Relaxed structures: Pt

In pure Pt, a fraction x of the Pt atoms was replaced by Au. Every composition used one cell of 4 atoms, and the atoms and the lattice relaxed.

Pt (Fm-3m), relaxed in RPBE (VASP):
{"group": "Fm-3m", "cell": {"a": 3.99}, "sites": [["Pt", "4a", 0, 0, 0]]}

Pt3Au (Pm-3m), relaxed in PBEsol (GPAW):
{"group": "Pm-3m", "cell": {"a": 3.964}, "sites": [["Au", "1a", 0, 0, 0], ["Pt", "3c", 0, 0.5, 0.5]]}

PtAu (P4/mmm), relaxed in PBEsol (GPAW):
{"group": "P4/mmm", "cell": {"a": 2.817, "c": 4.062}, "sites": [["Au", "1a", 0, 0, 0], ["Pt", "1d", 0.5, 0.5, 0.5]]}

PtAu (P4/mmm), relaxed in RPBE (VASP):
{"group": "P4/mmm", "cell": {"a": 2.868, "c": 4.15}, "sites": [["Au", "1a", 0, 0, 0], ["Pt", "1d", 0.5, 0.5, 0.5]]}

PtAu3 (Pm-3m), relaxed in PBEsol (GPAW):
{"group": "Pm-3m", "cell": {"a": 4.058}, "sites": [["Au", "3d", 0, 0, 0.5], ["Pt", "1b", 0.5, 0.5, 0.5]]}
